Relaxed structures: Pd5Au2Sb

Films of Pd5Au2Sb with (100) faces were cut to different thicknesses. Each has the bulk's composition, and bare surfaces. Indices refer to the conventional cell of the ordered crystal (I4/mmm). The in-plane lattice was held at the bulk's, and all atoms relaxed.

Pd5Au2Sb (I4/mmm), relaxed in PBEsol:
{"group": "I4/mmm", "cell": {"a": 4.082, "c": 15.118}, "sites": [["Au", "4e", 0, 0, 0.2491], ["Pd", "2a", 0, 0, 0], ["Pd", "8g", 0, 0.5, 0.1225], ["Sb", "2b", 0, 0, 0.5]]}

The (100) surface of Pd5Au2Sb (I4/mmm), 4.1 Å film, relaxed in r2SCAN:
16
Lattice="15.1655 0 0 0 4.128 0 0 0 15.0426" pbc="T T F"
Pd 7.583 2.064 6.285
Pd 5.618 0 6.441
Pd 9.548 0 6.441
Au 3.762 2.064 6.49
Au 11.403 2.064 6.49
Pd 1.772 0 6.644
Pd 13.394 0 6.644
Sb 0 2.064 6.9
Sb 7.583 0 8.143
Pd 5.811 2.064 8.398
Pd 9.354 2.064 8.398
Au 3.821 0 8.552
Au 11.345 0 8.552
Pd 1.965 2.064 8.602
Pd 13.201 2.064 8.602
Pd 0 0 8.757

The (100) surface of Pd5Au2Sb (I4/mmm), 4.1 Å film, relaxed in PBEsol:
16
Lattice="15.1182 0.0001 0 0 4.0822 0 0 0 15.0426" pbc="T T F"
Pd 7.559 2.041 6.351
Pd 5.617 0 6.48
Pd 9.502 0 6.48
Au 3.761 2.041 6.503
Au 11.357 2.041 6.503
Pd 1.79 0 6.628
Pd 13.328 0 6.628
Sb 0 2.041 6.833
Sb 7.559 0 8.209
Pd 5.769 2.041 8.414
Pd 9.349 2.041 8.414
Au 3.798 0 8.539
Au 11.32 0 8.539
Pd 1.943 2.041 8.562
Pd 13.176 2.041 8.562
Pd 0 0 8.692

The (100) surface of Pd5Au2Sb (I4/mmm), 6.1 Å film, relaxed in r2SCAN:
24
Lattice="15.1655 0 0 0 4.128 0 0 0 17.0838" pbc="T T F"
Pd 1.782 0 6.438
Pd 13.384 0 6.438
Au 3.747 2.064 6.429
Au 11.419 2.064 6.429
Sb 0 2.064 6.541
Pd 5.678 0 6.651
Pd 9.488 0 6.651
Pd 7.583 2.064 6.714
Pd 0 0 8.542
Au 3.638 0 8.542
Sb 7.583 0 8.542
Au 11.527 0 8.542
Pd 1.819 2.064 8.542
Pd 5.532 2.064 8.542
Pd 9.634 2.064 8.542
Pd 13.347 2.064 8.542
Pd 5.678 0 10.433
Pd 9.488 0 10.433
Pd 7.583 2.064 10.37
Sb 0 2.064 10.543
Pd 1.782 0 10.645
Pd 13.384 0 10.645
Au 3.747 2.064 10.655
Au 11.419 2.064 10.655

The (100) surface of Pd5Au2Sb (I4/mmm), 6.1 Å film, relaxed in PBEsol:
24
Lattice="15.1182 0.0001 0 0 4.0822 0 0 0 17.0838" pbc="T T F"
Pd 1.789 0 6.478
Pd 13.329 0 6.478
Sb 0 2.041 6.549
Au 3.736 2.041 6.457
Au 11.382 2.041 6.457
Pd 5.661 0 6.663
Pd 9.458 0 6.663
Pd 7.559 2.041 6.719
Pd 0 0 8.542
Au 3.647 0 8.542
Sb 7.559 0 8.542
Au 11.471 0 8.542
Pd 1.825 2.041 8.542
Pd 5.525 2.041 8.542
Pd 9.593 2.041 8.542
Pd 13.294 2.041 8.542
Pd 5.661 0 10.421
Pd 9.458 0 10.421
Pd 7.559 2.041 10.365
Sb 0 2.041 10.534
Pd 1.789 0 10.606
Pd 13.329 0 10.606
Au 3.736 2.041 10.627
Au 11.382 2.041 10.627

The (100) surface of Pd5Au2Sb (I4/mmm), 8.2 Å film, relaxed in r2SCAN:
32
Lattice="15.1655 0 0 0 4.128 0 0 0 19.1249" pbc="T T F"
Pd 1.738 0 6.512
Pd 5.617 0 6.524
Pd 9.549 0 6.524
Pd 13.428 0 6.512
Au 3.699 2.064 6.476
Pd 7.583 2.064 6.506
Au 11.467 2.064 6.476
Sb 0 2.064 6.626
Sb 7.583 0 8.323
Au 3.712 0 8.52
Au 11.453 0 8.52
Pd 5.656 2.064 8.473
Pd 9.51 2.064 8.473
Pd 1.812 2.064 8.618
Pd 13.353 2.064 8.618
Pd 0 0 8.69
Pd 7.583 2.064 10.435
Pd 5.77 0 10.507
Pd 9.395 0 10.507
Au 3.87 2.064 10.605
Au 11.295 2.064 10.605
Pd 1.927 0 10.652
Pd 13.239 0 10.652
Sb 0 2.064 10.802
Sb 7.583 0 12.499
Pd 0 0 12.618
Au 3.884 0 12.649
Au 11.282 0 12.649
Pd 1.966 2.064 12.601
Pd 5.845 2.064 12.613
Pd 9.321 2.064 12.613
Pd 13.2 2.064 12.601

The (100) surface of Pd5Au2Sb (I4/mmm), 8.2 Å film, relaxed in PBEsol:
32
Lattice="15.1182 0.0001 0 0 4.0822 0 0 0 19.1249" pbc="T T F"
Au 3.682 2.041 6.509
Pd 7.559 2.041 6.548
Au 11.436 2.041 6.509
Pd 1.738 0 6.562
Pd 5.599 0 6.553
Pd 9.519 0 6.553
Pd 13.38 0 6.562
Sb 0 2.041 6.643
Sb 7.559 0 8.348
Au 3.71 0 8.529
Au 11.408 0 8.529
Pd 5.624 2.041 8.485
Pd 9.494 2.041 8.485
Pd 1.817 2.041 8.626
Pd 13.301 2.041 8.626
Pd 0 0 8.713
Pd 7.559 2.041 10.412
Pd 5.742 0 10.499
Pd 9.376 0 10.499
Pd 1.935 0 10.64
Pd 13.184 0 10.64
Au 3.849 2.041 10.596
Au 11.269 2.041 10.596
Sb 0 2.041 10.777
Sb 7.559 0 12.482
Pd 0 0 12.577
Au 3.877 0 12.616
Au 11.242 0 12.616
Pd 1.96 2.041 12.572
Pd 5.821 2.041 12.563
Pd 9.297 2.041 12.563
Pd 13.158 2.041 12.572

The (100) surface of Pd5Au2Sb (I4/mmm), 10.2 Å film, relaxed in r2SCAN:
40
Lattice="15.1655 0 0 0 4.128 0 0 0 21.1661" pbc="T T F"
Pd 1.799 0 6.478
Pd 5.674 0 6.545
Pd 9.491 0 6.545
Pd 13.366 0 6.478
Sb 0 2.064 6.547
Au 3.794 2.064 6.471
Pd 7.583 2.064 6.465
Au 11.371 2.064 6.471
Sb 7.583 0 8.39
Au 3.76 0 8.529
Au 11.405 0 8.529
Pd 1.857 2.064 8.528
Pd 5.743 2.064 8.519
Pd 9.422 2.064 8.519
Pd 13.308 2.064 8.528
Pd 0 0 8.568
Pd 1.88 0 10.583
Pd 5.777 0 10.583
Pd 9.388 0 10.583
Pd 13.285 0 10.583
Sb 0 2.064 10.583
Au 3.847 2.064 10.583
Pd 7.583 2.064 10.583
Au 11.319 2.064 10.583
Pd 0 0 12.598
Au 3.76 0 12.638
Au 11.405 0 12.638
Pd 1.857 2.064 12.638
Pd 5.743 2.064 12.647
Pd 9.422 2.064 12.647
Pd 13.308 2.064 12.638
Sb 7.583 0 12.776
Pd 5.674 0 14.621
Pd 9.491 0 14.621
Sb 0 2.064 14.619
Pd 1.799 0 14.688
Pd 13.366 0 14.688
Au 3.794 2.064 14.695
Pd 7.583 2.064 14.701
Au 11.371 2.064 14.695

The (100) surface of Pd5Au2Sb (I4/mmm), 10.2 Å film, relaxed in PBEsol:
40
Lattice="15.1182 0.0001 0 0 4.0822 0 0 0 21.1661" pbc="T T F"
Pd 1.808 0 6.527
Pd 13.31 0 6.527
Au 3.783 2.041 6.512
Pd 7.559 2.041 6.539
Au 11.335 2.041 6.512
Pd 5.664 0 6.595
Pd 9.454 0 6.595
Sb 0 2.041 6.568
Sb 7.559 0 8.449
Au 3.749 0 8.547
Au 11.369 0 8.547
Pd 1.855 2.041 8.546
Pd 5.701 2.041 8.547
Pd 9.417 2.041 8.547
Pd 13.263 2.041 8.546
Pd 0 0 8.581
Pd 1.872 0 10.583
Pd 5.737 0 10.583
Pd 9.381 0 10.583
Pd 13.246 0 10.583
Sb 0 2.041 10.583
Au 3.816 2.041 10.583
Pd 7.559 2.041 10.583
Au 11.302 2.041 10.583
Pd 0 0 12.585
Au 3.749 0 12.619
Au 11.369 0 12.619
Pd 1.856 2.041 12.62
Pd 5.701 2.041 12.619
Pd 9.418 2.041 12.619
Pd 13.263 2.041 12.62
Sb 7.559 0 12.717
Pd 1.808 0 14.639
Pd 5.664 0 14.571
Pd 9.454 0 14.571
Pd 13.31 0 14.639
Sb 0 2.041 14.598
Pd 7.559 2.041 14.627
Au 3.783 2.041 14.654
Au 11.335 2.041 14.654
